Crystal record: SrNbIr2Al (I-4m2)

SrNbIr2Al was derived from SrHfIr2Al (I-4m2) by replacing Hf by Nb.

Our DFT code relaxed the cell in r2SCAN, with our DFT code's soft PAW datasets, plane waves to 500 eV, Gaussian smearing of 0.1 eV. A copy was also relaxed with PBEsol (our DFT code).

Computing times, on virtual CPUs of a shared AMD EPYC server
Method | k-points | One run
r2SCAN (our DFT code) | 8×8×8 | 45 s on 1 CPU
PBEsol (our DFT code) | 8×8×8 | 30 s on 1 CPU
v2-sregTM (VASP) | 8×8×8 | not given
LAK (VASP) | 8×8×8 | not given
HSE06 (our DFT code) | 7×7×7 | 49 s on 4 CPUs
One run is the wall time to compute the 5-atom cell from scratch, at fixed geometry with those k-points, plus any analysis of its bands, orbitals and charges, which differs between methods.

The plasma energy is the unscreened one, from the bands' slopes on the Fermi surface, which was sampled on a fine grid of its own, and not on the k-mesh. It is not the plasmon's energy, which is shifted by transitions between bands. Among metals that have been measured, Drude fits to optical data mostly come within 10% of such values for simple and noble metals. They are up to about 40% lower for transition metals and their compounds, and lower still for strongly correlated ones. The mean over directions is a root mean square. Spin-orbit coupling can matter with Ir: in tests on metals with 5d elements, it lowered the plasma energy by 5% typically and 17% at most. The resistivity is only the part that phonons cause in a perfect, ordered crystal, by the Boltzmann equation with harmonic phonons and no thermal expansion. In tests, half of 74 compounds measured 1.1 to 2 times r2SCAN's value, or 1.2 to 2.1 times PBEsol's, in part from their defects. A quarter measured more, carbides often several times as much, and a few about a third less than was computed. Spin-orbit coupling is left out, and can matter with Ir: in tests with Ta, W, Re, Ir and Pt, leaving it out put the resistivity 4 to 36% low. The mean over directions is the inverse of the mean conductivity, and is near a polycrystal's value.

Property | Method and value
Formation energy (eV/atom) | r2SCAN gives −0.647, PBEsol gives −0.514
Volume per atom (Å³) | r2SCAN gives 20.06, PBEsol gives 19.66
Resistivity from phonons at 300 K (mean over directions), in μΩ cm | r2SCAN gives 59.9, PBEsol gives 57.0
Drude plasma energy (mean over directions), in eV | r2SCAN gives 3.19, PBEsol gives 3.17

It has no band gap in r2SCAN. It has none in HSE06 either.

At 0 K, r2SCAN finds no imaginary vibration in a supercell of 135 atoms.

The crystal is tetragonal (I-4m2). Its primitive cell in JSON:
{"lattice_angstrom": [[0.0, -4.2575, 0.0], [-4.2575, 0.0, 0.0], [2.1287, -2.1287, -5.5338]], "species": ["Al", "Sr", "Nb", "Ir", "Ir"], "fractional": [[0.75, 0.75, 0.5], [0.0, 0.0, 0.0], [0.25, 0.25, 0.5], [0.3814, 0.6186, 0.2371], [0.6186, 0.3814, 0.7629]]}